CsK2La3S6 (C2/m)

This crystal was built from KLaS2 (R-3m) by replacing 33.3% of the K by Cs in an ordered pattern.

Method
VASP relaxed the cell in PBEsol, with PBE PAW potentials (S, K_sv, Cs_sv, La), a 450 eV cutoff, Gaussian smearing of 0.02 eV, at least 30 steps in each loop of a response to a field. That geometry also served for the hybrid B3LYP (Quantum ESPRESSO).

Computing times, on virtual CPUs of a shared Intel Xeon server
Method | k-points | One run
PBEsol (VASP) | 4×4×4 | not given
mBJ (VASP) | 4×4×4 | not given
B3LYP (Quantum ESPRESSO) | 2×2×2 | 3.7 min on 12 CPUs
One run is the wall time to compute the 12-atom cell from scratch, at fixed geometry with those k-points, plus any analysis of its bands, orbitals and charges, which differs between methods.

The formation energy's elemental references include the S8 molecule. The thermal expansion is from quasi-harmonic theory to first order, for the perfect crystal. Against 85 measured crystals, PBEsol's mean coefficient was typically 8% off in insulators and 12% in metals, mostly too low, and one time in ten a quarter off or more. The phonons were computed in supercells, with k-meshes of their own. The learned potential's expansion is only a rough guide: typically 10% off PBEsol's, and at times a third or more.

Properties
Property | PBEsol | B3LYP
Band gap (eV) | 2.49 | 3.97
Formation energy (eV/atom) | −1.904 | n/a
Volume per atom (Å³) | 29.57 | n/a
Mean linear thermal expansion coefficient at 300 K (10⁻⁶/K) | 15.2 | n/a

In PBEsol the gap is nearly direct in this ordered cell; the valence edge is mainly S p; the conduction edge is mainly La d. The machine-learned potential PET-OMAD-S disagrees on the mean linear thermal expansion coefficient at 300 K, giving 24.9 × 10⁻⁶/K. LDA in the program GPAW has no result, as it didn't converge within the allowed steps.

Stability
At 0 K, PBEsol finds no imaginary vibration at the zone centre. Its PBEsol energy of mixing from KLaS2 and CsLaS2 in the R-3m structure is +15 meV/atom.

Structure
The crystal is monoclinic (C2/m). Its primitive cell in POSCAR format:
CsK2La3S6
1.0
-6.3971 -3.6934 0
-0.0007 -7.3855 0
2.1324 1.2311 7.511
S Cs K La
6 1 2 3
Direct
0.0667 0.3278 0.2001
0.4056 0.6667 0.2002
0.7278 0.0056 0.2001
0.2667 0.0056 0.7999
0.6056 0.3278 0.7999
0.9277 0.6667 0.7998
0.1667 0.6667 0.5
0.4998 0.0005 0.5
0.8336 0.3329 0.5
0.0002 0.9995 0
0.3331 0.3338 0
0.6667 0.6667 0